Relaxed structures: HfZr2N3

In HfZr2N3, one N atom in 15 (next to 1 Hf and 5 Zr) was replaced by H, O or P. All runs used one cell of 30 atoms, in which the atoms and the lattice relaxed.

H substituting for N (next to 1 Hf and 5 Zr) in HfZr2N3 (I4/mmm), 1 in 15, relaxed in r2SCAN (VASP):
{"group": "I4", "cell": {"a": 7.2, "c": 13.742}, "sites": [["H", "2a", 0, 0, 0.4345], ["Hf", "2a", 0, 0, 0.601], ["Hf", "8c", 0.103, 0.3034, 0.0981], ["N", "2a", 0, 0, 0.1], ["N", "2a", 0, 0, 0.7637], ["N", "8c", 0.0958, 0.2968, 0.9375], ["N", "8c", 0.1024, 0.3034, 0.6026], ["N", "8c", 0.1038, 0.304, 0.2601], ["Zr", "2a", 0, 0, 0.2677], ["Zr", "2a", 0, 0, 0.9319], ["Zr", "8c", 0.0972, 0.2994, 0.4316], ["Zr", "8c", 0.1045, 0.3039, 0.7705]]}

H substituting for N (next to 1 Hf and 5 Zr) in HfZr2N3 (I4/mmm), 1 in 15, relaxed in PBE (Quantum ESPRESSO):
{"group": "I4", "cell": {"a": 7.225, "c": 13.776}, "sites": [["H", "2a", 0, 0, 0.4331], ["Hf", "2a", 0, 0, 0.6032], ["Hf", "8c", 0.1016, 0.3027, 0.0989], ["N", "2a", 0, 0, 0.0996], ["N", "2a", 0, 0, 0.7643], ["N", "8c", 0.0984, 0.2982, 0.9365], ["N", "8c", 0.1019, 0.3015, 0.6018], ["N", "8c", 0.103, 0.3023, 0.2621], ["Zr", "2a", 0, 0, 0.2655], ["Zr", "2a", 0, 0, 0.9318], ["Zr", "8c", 0.0993, 0.3035, 0.4317], ["Zr", "8c", 0.1027, 0.3034, 0.7696]]}

O substituting for N (next to 1 Hf and 5 Zr) in HfZr2N3 (I4/mmm), 1 in 15, relaxed in r2SCAN (VASP):
{"group": "I4", "cell": {"a": 7.213, "c": 13.715}, "sites": [["Hf", "2a", 0, 0, 0.6065], ["Hf", "8c", 0.1009, 0.3012, 0.1006], ["N", "2a", 0, 0, 0.1003], ["N", "2a", 0, 0, 0.761], ["N", "8c", 0.1006, 0.2986, 0.5989], ["N", "8c", 0.1021, 0.3001, 0.2602], ["N", "8c", 0.1023, 0.3009, 0.9396], ["O", "2a", 0, 0, 0.4431], ["Zr", "2a", 0, 0, 0.2676], ["Zr", "2a", 0, 0, 0.9291], ["Zr", "8c", 0.1013, 0.3034, 0.7706], ["Zr", "8c", 0.1033, 0.3077, 0.4281]]}

O substituting for N (next to 1 Hf and 5 Zr) in HfZr2N3 (I4/mmm), 1 in 15, relaxed in PBE (Quantum ESPRESSO):
{"group": "I4", "cell": {"a": 7.24, "c": 13.741}, "sites": [["Hf", "2a", 0, 0, 0.6062], ["Hf", "8c", 0.1009, 0.3012, 0.1007], ["N", "2a", 0, 0, 0.1], ["N", "2a", 0, 0, 0.7632], ["N", "8c", 0.1006, 0.2987, 0.599], ["N", "8c", 0.1015, 0.3002, 0.2631], ["N", "8c", 0.1025, 0.3017, 0.9371], ["O", "2a", 0, 0, 0.4397], ["Zr", "2a", 0, 0, 0.2651], ["Zr", "2a", 0, 0, 0.9307], ["Zr", "8c", 0.1015, 0.3028, 0.7689], ["Zr", "8c", 0.1046, 0.3086, 0.4299]]}

P substituting for N (next to 1 Hf and 5 Zr) in HfZr2N3 (I4/mmm), 1 in 15, relaxed in r2SCAN (VASP):
{"group": "I4", "cell": {"a": 7.293, "c": 13.877}, "sites": [["Hf", "2a", 0, 0, 0.6109], ["Hf", "8c", 0.104, 0.3028, 0.1002], ["N", "2a", 0, 0, 0.0969], ["N", "2a", 0, 0, 0.765], ["N", "8c", 0.1015, 0.3014, 0.2589], ["N", "8c", 0.1017, 0.305, 0.6022], ["N", "8c", 0.1059, 0.296, 0.9402], ["P", "2a", 0, 0, 0.4366], ["Zr", "2a", 0, 0, 0.2605], ["Zr", "2a", 0, 0, 0.9301], ["Zr", "8c", 0.1006, 0.3018, 0.7706], ["Zr", "8c", 0.1066, 0.3168, 0.4279]]}

P substituting for N (next to 1 Hf and 5 Zr) in HfZr2N3 (I4/mmm), 1 in 15, relaxed in PBE (Quantum ESPRESSO):
{"group": "I4", "cell": {"a": 7.319, "c": 13.9}, "sites": [["Hf", "2a", 0, 0, 0.4112], ["Hf", "8c", 0.1038, 0.3025, 0.9002], ["N", "2a", 0, 0, 0.5671], ["N", "2a", 0, 0, 0.8967], ["N", "8c", 0.1013, 0.3026, 0.061], ["N", "8c", 0.1015, 0.3042, 0.4019], ["N", "8c", 0.1061, 0.2964, 0.7379], ["P", "2a", 0, 0, 0.2359], ["Zr", "2a", 0, 0, 0.0594], ["Zr", "2a", 0, 0, 0.7311], ["Zr", "8c", 0.1021, 0.3019, 0.5694], ["Zr", "8c", 0.1075, 0.3173, 0.2293]]}
